Relaxed structures: Hg5Zn2Se2Te5

In Hg5Zn2Se2Te5, one Hg atom in 15 (site 5 of 5) was replaced by Cd or In. All runs used one cell of 42 atoms, in which the atoms and the lattice relaxed.

Hg5Zn2Se2Te5 (Cm), relaxed in PBEsol (VASP):
{"group": "Cm", "cell": {"a": 7.691, "b": 4.439, "c": 25.549, "beta": 95.76}, "sites": [["Hg", "2a", 0.0013, 0, 0.0039], ["Hg", "2a", 0.142, 0, 0.4255], ["Hg", "2a", 0.219, 0.5, 0.1569], ["Hg", "2a", 0.2838, 0, 0.8511], ["Hg", "2a", 0.3545, 0.5, 0.5631], ["Se", "2a", 0.1767, 0, 0.5301], ["Se", "2a", 0.4644, 0, 0.3933], ["Te", "2a", 0.0377, 0, 0.1133], ["Te", "2a", 0.1028, 0.5, 0.8086], ["Te", "2a", 0.2556, 0.5, 0.2666], ["Te", "2a", 0.3201, 0, 0.9607], ["Te", "2a", 0.3913, 0.5, 0.6744], ["Zn", "2a", 0.0682, 0.5, 0.7049], ["Zn", "2a", 0.4326, 0, 0.2976]]}

Cd substituting for Hg (site 5 of 5) in Hg5Zn2Se2Te5 (Cm), 1 in 15, relaxed in PBEsol (VASP):
42
Lattice="-6.6564 -3.842 0.0002 -6.6574 3.8437 0.0004 2.2201 -1.2818 -25.427" pbc="T T T"
Te -8.874 0 -24.426
Te -4.436 -0.001 -24.435
Te 0.002 -0.001 -24.426
Hg -8.875 0.001 -21.633
Cd -4.437 0 -21.647
Hg 0.001 0 -21.634
Te -4.436 -2.551 -20.561
Te -6.646 1.275 -20.56
Te -2.228 1.275 -20.561
Zn -4.435 -2.562 -17.925
Zn -6.655 1.28 -17.925
Zn -2.217 1.28 -17.925
Te -11.092 -1.28 -17.146
Te -6.655 -1.282 -17.147
Te -2.215 -1.283 -17.146
Hg -6.658 -1.28 -14.319
Hg -2.218 -1.281 -14.319
Hg -4.439 2.563 -14.319
Se -8.876 0.001 -13.477
Se -4.437 0 -13.48
Se 0 0 -13.478
Hg -8.878 0.002 -10.819
Hg -4.44 0.001 -10.821
Hg -0.002 0.001 -10.819
Se -4.438 -2.561 -10
Se -6.658 1.282 -10
Se -2.22 1.281 -10
Zn -4.439 -2.56 -7.566
Zn -6.658 1.282 -7.567
Zn -2.221 1.282 -7.566
Te -6.658 -1.28 -6.777
Te -2.219 -1.28 -6.777
Te -4.439 2.563 -6.777
Hg -11.093 -1.279 -3.99
Hg -6.656 -1.282 -3.99
Hg -2.22 -1.28 -3.991
Te -8.875 0.001 -2.88
Te -4.437 0 -2.88
Te 0.001 -0.001 -2.88
Hg -6.656 -3.838 -0.1
Hg -8.879 -0.001 -0.099
Hg -4.434 -0.002 -0.099

In substituting for Hg (site 5 of 5) in Hg5Zn2Se2Te5 (Cm), 1 in 15, relaxed in PBEsol (VASP):
42
Lattice="-6.6755 -3.8757 -0.0081 -6.6568 3.8433 -0.0163 2.1721 -1.2541 -25.4295" pbc="T T T"
Te -6.732 -3.838 -24.481
Te -8.949 0.009 -24.489
Te -4.502 0.022 -24.431
Hg -8.901 -0.006 -21.732
Hg -0.02 0.003 -21.715
In -4.454 -0.005 -21.614
Te -8.902 -2.56 -20.54
Te -4.484 -2.594 -20.532
Te -6.704 1.294 -20.541
Zn -4.473 -2.559 -17.85
Zn -6.677 1.278 -17.856
Zn -2.252 1.288 -17.85
Te -11.143 -1.29 -17.145
Te -6.704 -1.289 -17.137
Te -2.249 -1.278 -17.127
Hg -11.128 -1.304 -14.261
Hg -6.685 -1.295 -14.253
Hg -2.238 -1.285 -14.239
Se -8.913 -0.007 -13.505
Se -4.468 0.003 -13.502
Se -0.025 0.014 -13.488
Hg -8.898 -0.013 -10.818
Hg -4.454 -0.005 -10.816
Hg -0.012 0.004 -10.801
Se -8.916 -2.581 -10.046
Se -4.473 -2.572 -10.038
Se -6.683 1.282 -10.041
Zn -4.477 -2.567 -7.606
Zn -6.689 1.285 -7.608
Zn -2.247 1.296 -7.606
Te -11.144 -1.294 -6.828
Te -6.702 -1.286 -6.82
Te -2.259 -1.272 -6.809
Hg -11.108 -1.299 -4.045
Hg -6.68 -1.315 -4.037
Hg -2.256 -1.274 -4.026
Te -8.897 0 -2.931
Te -4.482 0.011 -2.916
Te -0.023 -0.003 -2.915
Hg -6.678 -3.87 -0.156
Hg -8.895 -0.023 -0.164
Hg -4.429 -0.02 -0.149
